Relaxed structures: HfSn2SSe5

Sheets with different numbers of layers were taken from layered HfSn2SSe5, stacked as in the bulk. Each sheet stands free in vacuum, and its atoms and in-plane lattice relaxed.

A sheet of HfSn2SSe5 (Cm), 1 layer, relaxed in PBE+D3(BJ) (VASP):
9
Lattice="9.9994 -0.0019 0 -0.7148 3.7145 0 0 0 16.3492" pbc="T T F"
Se 4.286 0.825 6.474
S 0.654 2.052 6.732
Se 7.177 3.307 6.652
Hf 2.797 2.464 7.945
Sn 0.041 0.008 8.284
Sn 6.429 1.237 8.251
Se 2.282 0.439 9.686
Se 4.881 2.865 9.73
Se 8.592 1.653 9.872

A sheet of HfSn2SSe5 (Cm), 2 layers, relaxed in PBE+D3(BJ) (VASP):
18
Lattice="10.0027 -0.001 0 -0.7146 3.7139 0 0 0 22.4094" pbc="T T F"
Se 4.286 0.825 6.458
Se 7.176 3.306 6.643
S 0.649 2.051 6.733
Hf 2.799 2.464 7.936
Sn 6.423 1.236 8.238
Sn 0.033 0.006 8.281
Se 2.285 0.44 9.667
Se 4.88 2.865 9.723
Se 8.579 1.651 9.866
Se 0.777 2.075 12.574
Se 4.392 0.845 12.696
S 7.184 3.308 12.791
Hf 0.018 0.004 14.056
Sn 6.551 1.26 14.325
Sn 2.935 2.49 14.308
Se 2.122 0.408 15.808
Se 8.771 1.688 15.777
Se 5.105 2.908 15.914
